Relaxed structures: HfV3O8

In HfV3O8, every V atom was replaced by Ge or Zr. Each began in the structure of HfV3O8, and the atoms and the lattice relaxed within its symmetry.

HfGe3O8 (Pm), relaxed in PBEsol (VASP):
{"group": "Pm", "cell": {"a": 5.19, "b": 3.78, "c": 8.41, "beta": 90.48}, "sites": [["Ge", "1a", 0.0848, 0, 0.3485], ["Ge", "1a", 0.5828, 0, 0.1357], ["Ge", "1b", 0.4114, 0.5, 0.8848], ["Hf", "1b", 0.9169, 0.5, 0.6341], ["O", "1a", 0.4217, 0, 0.3199], ["O", "1a", 0.4671, 0, 0.9277], ["O", "1a", 0.9172, 0, 0.1642], ["O", "1a", 0.9938, 0, 0.564], ["O", "1b", 0.0317, 0.5, 0.393], ["O", "1b", 0.083, 0.5, 0.8407], ["O", "1b", 0.5299, 0.5, 0.0909], ["O", "1b", 0.5598, 0.5, 0.6966]]}

HfZr3O8 (Pm), relaxed in PBEsol (VASP):
{"group": "Pm", "cell": {"a": 6.476, "b": 3.996, "c": 9.669, "beta": 90.01}, "sites": [["Hf", "1b", 0.9985, 0.5, 0.3623], ["O", "1a", 0.252, 0, 0.7488], ["O", "1a", 0.4979, 0, 0.082], ["O", "1a", 0.7527, 0, 0.7501], ["O", "1a", 0.9982, 0, 0.4159], ["O", "1b", 0.0019, 0.5, 0.5786], ["O", "1b", 0.2467, 0.5, 0.251], ["O", "1b", 0.5022, 0.5, 0.9194], ["O", "1b", 0.7484, 0.5, 0.2525], ["Zr", "1a", 0.0015, 0, 0.637], ["Zr", "1a", 0.5016, 0, 0.8621], ["Zr", "1b", 0.4984, 0.5, 0.1403]]}

HfZr3O8 (Pm), held on the lattice of HfV3O8, relaxed in PBEsol (VASP):
{"group": "Pm", "cell": {"a": 5.854, "b": 3.779, "c": 8.879, "beta": 91.23}, "sites": [["Hf", "1b", 0.8934, 0.5, 0.3621], ["O", "1a", 0.4366, 0, 0.6737], ["O", "1a", 0.4949, 0, 0.0913], ["O", "1a", 0.9408, 0, 0.8286], ["O", "1a", 0.9932, 0, 0.407], ["O", "1b", 0.0005, 0.5, 0.5901], ["O", "1b", 0.0609, 0.5, 0.1736], ["O", "1b", 0.5047, 0.5, 0.9085], ["O", "1b", 0.5669, 0.5, 0.3259], ["Zr", "1a", 0.1075, 0, 0.638], ["Zr", "1a", 0.6128, 0, 0.8654], ["Zr", "1b", 0.3879, 0.5, 0.1358]]}
